Relaxed structures: V2GeO

Hydrostatic pressure was applied to V2GeO. The atoms and the lattice relaxed at each pressure.

V2GeO (Cmmm), at 4 GPa, relaxed in PBEsol (VASP):
{"group": "Cmmm", "cell": {"a": 5.0, "b": 7.314, "c": 2.596}, "sites": [["Ge", "2a", 0, 0, 0], ["O", "2b", 0, 0.5, 0], ["V", "4j", 0, 0.2968, 0.5]]}

V2GeO (Cmmm), at 8 GPa, relaxed in PBEsol (VASP):
{"group": "Cmmm", "cell": {"a": 4.917, "b": 7.304, "c": 2.581}, "sites": [["Ge", "2a", 0, 0, 0], ["O", "2b", 0, 0.5, 0], ["V", "4j", 0, 0.2964, 0.5]]}

V2GeO (Cmmm), at 12 GPa, relaxed in PBEsol (VASP):
{"group": "Cmmm", "cell": {"a": 4.845, "b": 7.294, "c": 2.567}, "sites": [["Ge", "2a", 0, 0, 0], ["O", "2b", 0, 0.5, 0], ["V", "4j", 0, 0.2961, 0.5]]}

V2GeO (Cmmm), at 16 GPa, relaxed in PBEsol (VASP):
{"group": "Cmmm", "cell": {"a": 4.783, "b": 7.283, "c": 2.554}, "sites": [["Ge", "2a", 0, 0, 0], ["O", "2b", 0, 0.5, 0], ["V", "4j", 0, 0.2958, 0.5]]}
